Relaxed structures: Ir4Co

In Ir4Co, a fraction x of the Co atoms was replaced by Ru. Every composition used one cell of 10 atoms with 2 of these sites, and the atoms and the lattice relaxed.

Ir4Co (I4/m), spin-polarized, relaxed in AM05 (VASP):
{"group": "I4/m", "cell": {"a": 5.947, "c": 3.757}, "sites": [["Co", "2a", 0, 0, 0], ["Ir", "8h", 0.1017, 0.2975, 0.5]]}

Ir4Co (I4/m), spin-polarized, relaxed in SCAN+rVV10 (VASP):
{"group": "I4/m", "cell": {"a": 5.899, "c": 3.745}, "sites": [["Co", "2a", 0, 0, 0], ["Ir", "8h", 0.1031, 0.2994, 0.5]]}

Ir4Co (I4/m), spin-polarized, relaxed in HSE06 (our DFT code):
{"group": "I4/m", "cell": {"a": 5.997, "c": 3.822}, "sites": [["Co", "2a", 0, 0, 0], ["Ir", "8h", 0.1025, 0.3046, 0.5]]}

Ir8CoRu (P4/m), relaxed in PBEsol (our DFT code):
{"group": "P4/m", "cell": {"a": 5.995, "c": 3.788}, "sites": [["Co", "1d", 0.5, 0.5, 0.5], ["Ir", "4j", 0.2041, 0.3987, 0], ["Ir", "4k", 0.0998, 0.7008, 0.5], ["Ru", "1a", 0, 0, 0]]}

Ir8CoRu (P4/m), relaxed in AM05 (VASP):
{"group": "P4/m", "cell": {"a": 5.983, "c": 3.78}, "sites": [["Co", "1d", 0.5, 0.5, 0.5], ["Ir", "4j", 0.204, 0.3986, 0], ["Ir", "4k", 0.0997, 0.701, 0.5], ["Ru", "1a", 0, 0, 0]]}

Ir8CoRu (P4/m), relaxed in SCAN+rVV10 (VASP):
{"group": "P4/m", "cell": {"a": 5.933, "c": 3.746}, "sites": [["Co", "1d", 0.5, 0.5, 0.5], ["Ir", "4j", 0.204, 0.3989, 0], ["Ir", "4k", 0.0995, 0.7002, 0.5], ["Ru", "1a", 0, 0, 0]]}

Ir8CoRu (P4/m), relaxed in HSE06 (our DFT code):
{"group": "P4/m", "cell": {"a": 5.988, "c": 3.78}, "sites": [["Co", "1d", 0.5, 0.5, 0.5], ["Ir", "4j", 0.2042, 0.3984, 0], ["Ir", "4k", 0.0993, 0.7017, 0.5], ["Ru", "1a", 0, 0, 0]]}

Ir4Ru (I4/m), relaxed in AM05 (VASP):
{"group": "I4/m", "cell": {"a": 6.02, "c": 3.807}, "sites": [["Ir", "8h", 0.1015, 0.2986, 0.5], ["Ru", "2a", 0, 0, 0]]}

Ir4Ru (I4/m), relaxed in SCAN+rVV10 (VASP):
{"group": "I4/m", "cell": {"a": 5.974, "c": 3.776}, "sites": [["Ir", "8h", 0.1012, 0.2993, 0.5], ["Ru", "2a", 0, 0, 0]]}

Ir4Ru (I4/m), relaxed in HSE06 (our DFT code):
{"group": "I4/m", "cell": {"a": 6.024, "c": 3.808}, "sites": [["Ir", "8h", 0.1015, 0.2989, 0.5], ["Ru", "2a", 0, 0, 0]]}
